Relaxed structures: GaSb

In GaSb, one Ga atom in 16 was replaced by Cu, Te or Pt. All runs used one cell of 32 atoms, in which the atoms and the lattice relaxed.

GaSb (F-43m), relaxed in BEEF-vdW (VASP):
{"group": "F-43m", "cell": {"a": 6.262}, "sites": [["Ga", "4a", 0, 0, 0], ["Sb", "4d", 0.25, 0.25, 0.75]]}

Cu substituting for Ga in GaSb (F-43m), 1 in 16, relaxed in r2SCAN (our DFT code):
{"group": "I-43m", "cell": {"a": 12.208}, "sites": [["Cu", "2a", 0, 0, 0], ["Ga", "6b", 0, 0, 0.5], ["Ga", "24g", 0.0026, 0.2481, 0.2481], ["Sb", "8c", 0.1191, 0.1191, 0.1191], ["Sb", "24g", 0.1249, 0.1249, 0.6263]]}

Cu substituting for Ga in GaSb (F-43m), 1 in 16, relaxed in PBEsol (our DFT code):
{"group": "I-43m", "cell": {"a": 12.154}, "sites": [["Cu", "2a", 0, 0, 0], ["Ga", "6b", 0, 0, 0.5], ["Ga", "24g", 0.003, 0.2481, 0.2481], ["Sb", "8c", 0.1185, 0.1185, 0.1185], ["Sb", "24g", 0.1249, 0.1249, 0.6265]]}

Cu substituting for Ga in GaSb (F-43m), 1 in 16, relaxed in BEEF-vdW (VASP):
{"group": "I-43m", "cell": {"a": 12.478}, "sites": [["Cu", "2a", 0, 0, 0], ["Ga", "6b", 0, 0, 0.5], ["Ga", "24g", 0.0024, 0.2481, 0.2481], ["Sb", "8c", 0.1191, 0.1191, 0.1191], ["Sb", "24g", 0.1249, 0.1249, 0.6264]]}

Cu substituting for Ga in GaSb (F-43m), 1 in 16, relaxed in r2SCAN+rVV10 (our DFT code):
{"group": "I-43m", "cell": {"a": 12.152}, "sites": [["Cu", "2a", 0, 0, 0], ["Ga", "6b", 0, 0, 0.5], ["Ga", "24g", 0.0027, 0.2481, 0.2481], ["Sb", "8c", 0.119, 0.119, 0.119], ["Sb", "24g", 0.1249, 0.1249, 0.6264]]}

Cu substituting for Ga in GaSb (F-43m), 1 in 16, relaxed in HSE06 (our DFT code):
{"group": "I-43m", "cell": {"a": 12.24}, "sites": [["Cu", "2a", 0, 0, 0], ["Ga", "6b", 0, 0, 0.5], ["Ga", "24g", 0.0025, 0.2484, 0.2484], ["Sb", "8c", 0.1199, 0.1199, 0.1199], ["Sb", "24g", 0.1248, 0.1248, 0.6262]]}

Te substituting for Ga in GaSb (F-43m), 1 in 16, relaxed in r2SCAN (our DFT code):
{"group": "I-43m", "cell": {"a": 12.415}, "sites": [["Ga", "6b", 0, 0, 0.5], ["Ga", "24g", 0.0021, 0.2539, 0.7461], ["Sb", "8c", 0.1396, 0.1396, 0.1396], ["Sb", "24g", 0.1237, 0.1237, 0.6248], ["Te", "2a", 0, 0, 0]]}

Te substituting for Ga in GaSb (F-43m), 1 in 16, relaxed in PBEsol (our DFT code):
{"group": "I-43m", "cell": {"a": 12.361}, "sites": [["Ga", "6b", 0, 0, 0.5], ["Ga", "24g", 0.0026, 0.2537, 0.7463], ["Sb", "8c", 0.1396, 0.1396, 0.1396], ["Sb", "24g", 0.1239, 0.1239, 0.6246], ["Te", "2a", 0, 0, 0]]}

Te substituting for Ga in GaSb (F-43m), 1 in 16, relaxed in BEEF-vdW (VASP):
{"group": "I-43m", "cell": {"a": 12.662}, "sites": [["Ga", "6b", 0, 0, 0.5], ["Ga", "24g", 0.0022, 0.2538, 0.7462], ["Sb", "8c", 0.1388, 0.1388, 0.1388], ["Sb", "24g", 0.1238, 0.1238, 0.6247], ["Te", "2a", 0, 0, 0]]}

Te substituting for Ga in GaSb (F-43m), 1 in 16, relaxed in r2SCAN+rVV10 (our DFT code):
{"group": "I-43m", "cell": {"a": 12.356}, "sites": [["Ga", "6b", 0, 0, 0.5], ["Ga", "24g", 0.0023, 0.2538, 0.7462], ["Sb", "8c", 0.1397, 0.1397, 0.1397], ["Sb", "24g", 0.1237, 0.1237, 0.6248], ["Te", "2a", 0, 0, 0]]}

Te substituting for Ga in GaSb (F-43m), 1 in 16, relaxed in HSE06 (our DFT code):
{"group": "I-43m", "cell": {"a": 12.41}, "sites": [["Ga", "6b", 0, 0, 0.5], ["Ga", "24g", 0.0017, 0.2537, 0.7463], ["Sb", "8c", 0.139, 0.139, 0.139], ["Sb", "24g", 0.1236, 0.1236, 0.6249], ["Te", "2a", 0, 0, 0]]}

Pt substituting for Ga in GaSb (F-43m), 1 in 16, relaxed in r2SCAN (our DFT code):
{"group": "I-43m", "cell": {"a": 12.238}, "sites": [["Ga", "6b", 0, 0, 0.5], ["Ga", "24g", 0.0014, 0.2491, 0.2491], ["Pt", "2a", 0, 0, 0], ["Sb", "8c", 0.1212, 0.1212, 0.1212], ["Sb", "24g", 0.1247, 0.1247, 0.6261]]}

Pt substituting for Ga in GaSb (F-43m), 1 in 16, relaxed in PBEsol (our DFT code):
{"group": "I-43m", "cell": {"a": 12.192}, "sites": [["Ga", "6b", 0, 0, 0.5], ["Ga", "24g", 0.0017, 0.2491, 0.2491], ["Pt", "2a", 0, 0, 0], ["Sb", "8c", 0.121, 0.121, 0.121], ["Sb", "24g", 0.1246, 0.1246, 0.6263]]}

Pt substituting for Ga in GaSb (F-43m), 1 in 16, relaxed in BEEF-vdW (VASP):
{"group": "I-43m", "cell": {"a": 12.519}, "sites": [["Ga", "6b", 0, 0, 0.5], ["Ga", "24g", 0.0014, 0.249, 0.249], ["Pt", "2a", 0, 0, 0], ["Sb", "8c", 0.1204, 0.1204, 0.1204], ["Sb", "24g", 0.1249, 0.1249, 0.6261]]}

Pt substituting for Ga in GaSb (F-43m), 1 in 16, relaxed in r2SCAN+rVV10 (our DFT code):
{"group": "I-43m", "cell": {"a": 12.181}, "sites": [["Ga", "6b", 0, 0, 0.5], ["Ga", "24g", 0.0015, 0.2491, 0.2491], ["Pt", "2a", 0, 0, 0], ["Sb", "8c", 0.1213, 0.1213, 0.1213], ["Sb", "24g", 0.1247, 0.1247, 0.6262]]}

Pt substituting for Ga in GaSb (F-43m), 1 in 16, relaxed in HSE06 (our DFT code):
{"group": "I-43m", "cell": {"a": 12.264}, "sites": [["Ga", "6b", 0, 0, 0.5], ["Ga", "24g", 0.0008, 0.249, 0.249], ["Pt", "2a", 0, 0, 0], ["Sb", "8c", 0.1209, 0.1209, 0.1209], ["Sb", "24g", 0.1249, 0.1249, 0.6259]]}
